Relaxed structures: La2Ag3InAl4

One point defect at a time was put into La2Ag3InAl4: Ag vacancy (5-fold site); Ag-on-La antisite. The perfect cell has 30 atoms. Its lattice was held, and the atoms relaxed.

A neutral Ag vacancy (5-fold site) in La2Ag3InAl4 (P-4m2), 30-atom cell, relaxed in r2SCAN:
29
Lattice="4.4583 4.4583 0 -8.9166 4.4583 0 0 0 10.9834" pbc="T T T"
Ag -4.458 4.458 0.08
Ag -0.006 4.528 0.144
In -2.229 6.687 0.064
Ag -4.452 8.847 0.144
Al -2.256 4.4 1.642
Al -6.66 4.516 1.642
Al 2.229 4.458 1.622
La 0 2.229 2.853
La -4.437 6.681 2.923
La -0.022 6.694 2.923
Ag -2.207 4.436 4.204
Ag -6.71 4.481 4.204
Ag 2.229 4.458 4.217
Al 0.001 0.135 5.632
Al -2.096 2.231 5.622
Al 2.096 2.228 5.622
Al -0.001 4.324 5.632
Al -4.458 4.458 5.566
Al -2.229 6.687 5.563
Ag -4.494 6.717 6.903
Ag 0.035 6.658 6.903
Al 0 2.229 7.355
La -6.678 4.425 8.23
La -2.238 4.492 8.23
La 2.229 4.458 8.234
Al -4.375 2.233 9.479
Al -4.541 6.684 9.479
In -1.949 2.223 10.894
In 1.949 2.236 10.894

A neutral Ag vacancy (5-fold site) in La2Ag3InAl4 (P-4m2), 30-atom cell, relaxed in PBEsol:
29
Lattice="4.4187 4.4187 0 -8.8374 4.4187 0 0 0 10.8686" pbc="T T T"
Ag -4.419 4.419 0.075
Ag -0.004 4.498 0.122
In -2.209 6.628 0.066
Ag -4.415 8.758 0.122
Al -2.241 4.344 1.621
Al 2.209 4.419 1.598
Al -6.596 4.494 1.621
La 0 2.209 2.814
La -4.393 6.625 2.892
La -0.026 6.632 2.892
Ag -2.177 4.386 4.16
Ag 2.209 4.419 4.177
Ag -6.66 4.452 4.16
Al -4.419 4.419 5.496
Al -2.209 6.628 5.494
Al -0.001 0.152 5.599
Al -2.061 2.21 5.59
Al 2.061 2.209 5.59
Al 0.001 4.266 5.599
Ag 0.039 6.597 6.823
Ag -4.458 6.659 6.823
Al 0 2.209 7.429
La -6.608 4.361 8.139
La 2.209 4.419 8.138
La -2.229 4.476 8.139
Al -4.318 2.221 9.379
Al -4.52 6.616 9.379
In -1.849 2.204 10.712
In 1.849 2.215 10.712

A neutral Ag-on-La antisite in La2Ag3InAl4 (P-4m2), 30-atom cell, relaxed in r2SCAN:
30
Lattice="4.4583 4.4583 0 -8.9166 4.4583 0 0 0 10.9834" pbc="T T T"
Al 2.229 4.458 1.54
Al -2.198 4.432 1.567
Al -6.719 4.485 1.567
La -4.432 2.23 2.776
La -4.485 6.686 2.776
Ag 0 2.229 3.777
Ag -2.177 4.417 4.092
Ag -6.739 4.5 4.092
Ag 2.229 4.458 4.052
Al -4.458 4.458 5.412
Al -2.229 6.687 5.416
Al -2.232 2.188 5.51
Al 2.232 2.271 5.51
Al 0.042 4.462 5.51
Al 4.416 4.455 5.51
Ag -4.492 2.262 6.808
Ag -4.424 6.654 6.808
Ag 0 2.229 6.9
La -6.696 4.464 8.127
La -2.22 4.453 8.127
La 2.229 4.458 8.174
Al -4.465 2.255 9.325
Al -4.452 6.661 9.325
Al 0 2.229 9.4
Ag -4.458 4.458 10.94
Ag -0.007 4.492 10.898
Ag -4.451 8.882 10.898
In -2.244 2.231 10.951
In -6.673 6.686 10.951
In -2.229 6.687 10.962

A neutral Ag-on-La antisite in La2Ag3InAl4 (P-4m2), 30-atom cell, relaxed in PBEsol:
30
Lattice="4.4187 4.4187 0 -8.8374 4.4187 0 0 0 10.8686" pbc="T T T"
Al 2.209 4.419 1.537
Al -6.661 4.448 1.554
Al -2.177 4.389 1.554
La -4.398 2.212 2.751
La -4.439 6.626 2.751
Ag 0 2.209 3.702
Ag 2.209 4.419 4.023
Ag -2.153 4.371 4.051
Ag -6.684 4.466 4.051
Al -4.419 4.419 5.347
Al -2.209 6.628 5.35
Al -2.209 2.173 5.461
Al 2.209 2.246 5.461
Al 0.038 4.418 5.461
Al 4.38 4.419 5.461
Ag -4.456 2.245 6.731
Ag -4.381 6.592 6.731
Ag 0 2.209 6.83
La -6.637 4.424 8.045
La -2.201 4.414 8.045
La 2.209 4.419 8.089
Al -4.429 2.24 9.218
Al -4.408 6.598 9.218
Al 0 2.209 9.3
In -2.233 2.207 10.83
Ag -4.419 4.419 10.832
Ag -0.004 4.455 10.784
In -6.604 6.63 10.83
Ag -4.415 8.801 10.784
In -2.209 6.628 10.85
